Trigonal Nb2Mo2Se3Te5 from first principles

Nb2Mo2Se3Te5 was modelled from W2Mo2Se3Te5 (P3m1; itself made from MoTe2 by substitution) by replacing W by Nb.

The geometry is from rev-vdW-DF2 (VASP, 500 eV cutoff) under symmetry constraints.

Computing times, on virtual CPUs of a shared server
Method | k-points | One run
rev-vdW-DF2 (VASP) | 12×12×1 | 4.3 min on 16 CPUs
One run is the wall time to compute the 12-atom cell from scratch, at fixed geometry with those k-points, plus any analysis of its bands, orbitals and charges, which differs between methods.

The density of states is a broadened average over interpolated bands, and can be 20% or more from the value at the Fermi level itself. The orbitals' densities at the program's own Fermi level add up to more than the rev-vdW-DF2 density of states. Two such values in three are over 10% too low, and some by half.

The crystal is trigonal, P3m1 (No. 156), with a = 3.513 Å, c = 27.058 Å. Its sites are Se 1c (2/3, 1/3, 0.0602), 1c (2/3, 1/3, 0.1828), 1b (1/3, 2/3, 0.9478); Mo 1c (2/3, 1/3, 0.3666), 1c (2/3, 1/3, 0.8893); Te 1b (1/3, 2/3, 0.2991), 1b (1/3, 2/3, 0.4339), 1b (1/3, 2/3, 0.8212), 1c (2/3, 1/3, 0.5555), 1c (2/3, 1/3, 0.6964); Nb 1b (1/3, 2/3, 0.1215), 1b (1/3, 2/3, 0.6257).

Property | rev-vdW-DF2
Formation energy (eV/atom) | −0.487
Volume per atom (Å³) | 24.10
Density of states within 0.4 eV of E_F (states/eV per atom) | 0.48

It has no band gap in rev-vdW-DF2, and the states at the Fermi level are mainly Nb d and Te p.